Computed properties of TiZrIn (I4mm)

TiZrIn was built from ScZrIn (I4mm) by replacing Sc by Ti.

Method
r2SCAN: meta-GGA DFT, gave the structure
HSE06: hybrid DFT, relaxed for itself

Computing times, on virtual CPUs of a shared Intel Xeon server
Method | k-points | One run
r2SCAN | 10×10×10 | 65 s on 1 CPU
r2SCAN+SOC | 10×10×10 | 2.3 min on 1 CPU
HISS | 8×8×8 | 84 s on 2 CPUs
HSE06 | 8×8×8 | 1.7 min on 2 CPUs
PBEsol+DMFT (w2dynamics) | 14×14×14 | not given
One run is the wall time to compute the 3-atom cell from scratch, at fixed geometry with those k-points, plus any analysis of its bands, orbitals and charges, which differs between methods. DMFT's k-points and times are for primitive cells, which can have fewer atoms, and one run covers its bands and all the iterations of its loop.

The plasma energy is the unscreened one, from the bands' slopes on the Fermi surface, which was sampled on a fine grid of its own, and not on the k-mesh. It is not the plasmon's energy, which is shifted by transitions between bands. Among metals that have been measured, Drude fits to optical data mostly come within 10% of such values for simple and noble metals. They are up to about 40% lower for transition metals and their compounds, and lower still for strongly correlated ones. The mean over directions is a root mean square, and can be far from the value in any one direction: here the values in the basal plane and along c differ by a factor of up to 2.8. The product ρλ of resistivity and mean free path follows from the Fermi surface alone, which was sampled on a fine grid of its own, and not on the k-mesh. It assumes one mean free path λ for all electrons, and gives neither ρ nor λ by itself. The smaller it is, the less resistivity a thin film's or wire's surfaces add. As a guide to real films it is rough: among metals that have been measured, fits to resistivity against thickness match it for some, and are larger for most, at times tenfold. The mean over directions is a harmonic one, and can be far from the value in any one direction: here the values in the basal plane and along c differ by a factor of up to 8.1. HSE06 tends to make a metal's bands too wide and its moments too large, so a GGA is often nearer to measurement.

Structure
data_TiZrIn
_symmetry_space_group_name_H-M 'I4mm'
_symmetry_Int_Tables_number 107
_cell_length_a 3.417
_cell_length_b 3.417
_cell_length_c 10.613
_cell_angle_alpha 90
_cell_angle_beta 90
_cell_angle_gamma 90
loop_
_atom_site_label
_atom_site_fract_x
_atom_site_fract_y
_atom_site_fract_z
Ti1 0 0 0.9978
Zr1 0 0 0.6606
In1 0 0 0.3439

Properties
Formation energy (eV/atom): r2SCAN gives −0.245, HSE06 gives −0.216
Volume per atom (Å³): r2SCAN gives 20.66, HSE06 gives 20.51
Drude plasma energy (mean over directions), in eV: r2SCAN gives 3.41
Resistivity times mean free path, ρλ (mean over directions), in 10⁻¹⁶ Ω m²: r2SCAN gives 17.2

It has no band gap in r2SCAN, and the states at the Fermi level are mainly Ti d and Zr d. It has none in HISS or HSE06 either. The machine-learned potential MACE-MPA-0 has no result, as it relaxes the crystal to another structure. Dynamical mean-field theory (PBEsol+DMFT in w2dynamics; U = 3.7 eV and J = 0.57 eV on Ti d) describes the paramagnet at 600 K. Such results depend on U and J. The paramagnet is a Fermi liquid. It has a mass enhancement of 1.2 and no large unscreened d moment.

Stability
At 0 K, PBEsol in a DFT program finds it unstable against strain.